Cubic Mo4RhPt from first principles

Mo4RhPt was built from Cr4RhPt (F-43m) by replacing Cr by Mo.

The geometry is from r2SCAN (VASP, 500 eV cutoff) under symmetry constraints. Single-point runs followed with the hybrid HSE06 (VASP). Values from the machine-learned potential PET-OMat-S and TM (VASP) follow a separate relaxation.

Computing times, on virtual CPUs of a shared Intel Xeon server
Method | k-points | One run
r2SCAN (VASP) | 9×9×9 | not given
r2SCAN (GPAW) | 9×9×9 | 7.5 min on 8 CPUs
SCAN (VASP) | 9×9×9 | not given
TM (VASP) | 9×9×9 | not given
HSE06 (VASP) | 8×8×8 | not given
PET-OMat-S | n/a | under 1 s on 1 CPU
One run is the wall time to compute the 6-atom cell from scratch, at fixed geometry with those k-points, plus any analysis of its bands, orbitals and charges, which differs between methods. HSE06 (VASP) takes its exact exchange from every second k-point along each axis.

HSE06 tends to make a metal's bands too wide and its moments too large, so a GGA is often nearer to measurement. TM is Tao and Mo's meta-GGA, which comes from an expansion of the density matrix. The density of states is a broadened average over interpolated bands, and can be 20% or more from the value at the Fermi level itself.

data_Mo4RhPt
_symmetry_space_group_name_H-M 'F-43m'
_symmetry_Int_Tables_number 216
_cell_length_a 7.23
_cell_length_b 7.23
_cell_length_c 7.23
_cell_angle_alpha 90
_cell_angle_beta 90
_cell_angle_gamma 90
loop_
_atom_site_label
_atom_site_fract_x
_atom_site_fract_y
_atom_site_fract_z
Mo1 0.1251 0.1251 0.6251
Rh1 0 0 0
Pt1 0.25 0.25 0.25

At 0 K, PET-OMat-S finds no imaginary vibration in a supercell of 48 atoms. In r2SCAN it is unstable against its elements.

Method | Formation energy (eV/atom) | Volume per atom (Å³) | Bulk modulus (GPa) | Density of states at E_F (states/eV per atom)
r2SCAN | 0.180 | 15.75 | n/a | 0.79
HSE06 | n/a | n/a | n/a | 0.61
PET-OMat-S | 0.155 | 15.92 | 220 | n/a
TM | 0.221 | 15.64 | n/a | 0.83

It has no band gap in r2SCAN, and the states at the Fermi level are mainly Mo d and Rh d. It has none in HSE06 either.